Computed properties of Ge2ScGaTe5 (P3m1)

Ge2ScGaTe5 was built from Ge2Sb2Te5 (P-3m1) by replacing Sb by Ga, then replacing 50% of the Ga by Sc in an ordered pattern.

rVV10: plane-wave DFT (our DFT code), gave the structure

Computing times, on virtual CPUs of a shared Intel Xeon (Granite Rapids) server
Method | k-points | One run
rVV10 (our DFT code) | 9×9×2 | 2.2 min on 1 CPU
r2SCAN (our DFT code) | 9×9×2 | 1.8 min on 1 CPU
HSE06 (our DFT code) | 5×5×1 | 5 min on 1 CPU
One run is the wall time to compute the 9-atom cell from scratch, at fixed geometry with those k-points, plus any analysis of its bands, orbitals and charges, which differs between methods.

A machine-learned potential finds that this structure, once disturbed, distorts and gains at least 16 meV per atom. The density of states is a broadened average over interpolated bands, and can be 20% or more from the value at the Fermi level itself. The geometry comes from the rVV10 functional, which tends to make lattice constants too large, by up to about 3%.

The crystal is trigonal, P3m1 (No. 156), with a = 4.166 Å, c = 17.697 Å. Its sites are Ge 1b (1/3, 2/3, 0.9004), 1c (2/3, 1/3, 0.1181); Sc 1a (0, 0, 0.6761); Ga 1a (0, 0, 0.3385); Te 1a (0, 0, 0.9897), 1c (2/3, 1/3, 0.7757), 1b (1/3, 2/3, 0.2055), 1b (1/3, 2/3, 0.5828), 1c (2/3, 1/3, 0.4131).

Method | Formation energy (eV/atom) | Volume per atom (Å³) | Density of states within 0.4 eV of E_F (states/eV per atom)
rVV10 | −0.408 | 29.55 | 0.38

It has no band gap in rVV10. Local-orbital LDA in the program CP2K disagrees on the volume per atom, giving 26.55 Å³.